Crystal record: BaMg6Cu2Au2 (Amm2)

BaMg6Cu2Au2 was derived from BaMg6Ag4 (P-6m2) by replacing 50% of the Ag by Au in an ordered pattern, then replacing Ag by Cu.

The geometry is from r2SCAN (VASP, 520 eV cutoff) under symmetry constraints. Single-point runs followed with TM (VASP). Values from the machine-learned potential PET-OMAD-S follow a separate relaxation.

Computing times, on virtual CPUs of a shared Intel Xeon server
Method | k-points | One run
r2SCAN (VASP) | 5×5×7 | not given
r2SCAN (GPAW) | 5×5×7 | 15 min on 8 CPUs
r2SCAN+rVV10 (VASP) | 5×5×7 | not given
TM (VASP) | 5×5×7 | not given
PET-OMAD-S | n/a | under 1 s on 1 CPU
One run is the wall time to compute the 11-atom cell from scratch, at fixed geometry with those k-points, plus any analysis of its bands, orbitals and charges, which differs between methods.

TM is Tao and Mo's meta-GGA, which comes from an expansion of the density matrix. The density of states is a broadened average over interpolated bands, and can be 20% or more from the value at the Fermi level itself.

data_BaMg6Cu2Au2
_symmetry_space_group_name_H-M 'Amm2'
_symmetry_Int_Tables_number 38
_cell_length_a 4.444
_cell_length_b 7.694
_cell_length_c 13.49
_cell_angle_alpha 90
_cell_angle_beta 90
_cell_angle_gamma 90
loop_
_atom_site_label
_atom_site_fract_x
_atom_site_fract_y
_atom_site_fract_z
Mg1 0 0.3011 0.2305
Mg2 0 0 0.5321
Mg3 0.5 0.1932 0.4002
Mg4 0.5 0 0.2028
Au1 0 0 0.3319
Cu1 0.5 0.3326 0.1073
Au2 0.5 0 0.7915
Ba1 0 0 0.9992

Property | r2SCAN | PET-OMAD-S | TM
Formation energy (eV/atom) | −0.309 | −0.293 | n/a
Volume per atom (Å³) | 20.97 | 20.65 | n/a
Bulk modulus (GPa) | n/a | 53 | n/a
Density of states within 0.4 eV of E_F (states/eV per atom) | 0.50 | n/a | 0.54

It has no band gap in r2SCAN.

At 0 K, PET-OMAD-S finds no imaginary vibration in a supercell of 22 atoms.